Rh3Cu6InSn2 (C2/m)

Rh3Cu6InSn2 was derived from RhCu2In (P4/mmm) by replacing 66.7% of the In by Sn in an ordered pattern.

r2SCAN: meta-GGA DFT, gave the structure
HSE06: hybrid DFT, relaxed for itself
PBEsol: plane-wave DFT, relaxed for itself

Computing times, on virtual CPUs of a shared AMD EPYC server
Method | k-points | One run
r2SCAN | 7×7×5 | 2.6 min on 1 CPU
PBEsol | 7×7×5 | 1.9 min on 1 CPU
r2SCAN+D3(BJ)-ATM | 7×7×5 | 91 s on 1 CPU
HSE06 | 7×7×5 | 1.7 min on 12 CPUs
HISS | 7×7×5 | 1.7 min on 12 CPUs
One run is the wall time to compute the 12-atom cell from scratch, at fixed geometry with those k-points, plus any analysis of its bands, orbitals and charges, which differs between methods.

HSE06 tends to make a metal's bands too wide and its moments too large, so a GGA is often nearer to measurement. The density of states is a broadened average over interpolated bands, and can be 20% or more from the value at the Fermi level itself.

The crystal is monoclinic (C2/m). Its primitive cell in POSCAR format:
Rh3Cu6InSn2
1.0
0 3.813 -3.813
-3.9061 -3.8154 -0.0024
-3.9058 3.8175 3.8175
Cu Rh In Sn
6 3 1 2
Direct
0.5018 0.5019 0.0001
0.8333 0.1667 0.3333
0.1649 0.8314 0.6665
0.0002 0.5019 0.0001
0.3333 0.1667 0.3333
0.6665 0.8314 0.6665
0.0024 0.0047 0.9974
0.3333 0.6667 0.3333
0.6643 0.3286 0.6693
0.8333 0.6667 0.3333
0.1669 0.3338 0.6644
0.4998 0.9995 0.0023

Property | Method and value
Formation energy (eV/atom) | r2SCAN gives −0.169, HSE06 gives −0.275, PBEsol gives −0.176
Volume per atom (Å³) | r2SCAN gives 14.21, HSE06 gives 14.39, PBEsol gives 14.01
Bulk modulus (GPa) | PBEsol gives 170
Density of states within 0.4 eV of E_F (states/eV per atom) | r2SCAN gives 0.36, HSE06 gives 0.32, PBEsol gives 0.37
Shear modulus (GPa) | PBEsol gives 70
Debye temperature from elasticity (K) | PBEsol gives 360

It has no band gap in r2SCAN. It has none in HSE06 or HISS either.

At 0 K, r2SCAN finds no imaginary vibration at the zone centre. Its r2SCAN energy of mixing from RhCu2In and RhCu2Sn in the P4/mmm structure is −7 meV/atom.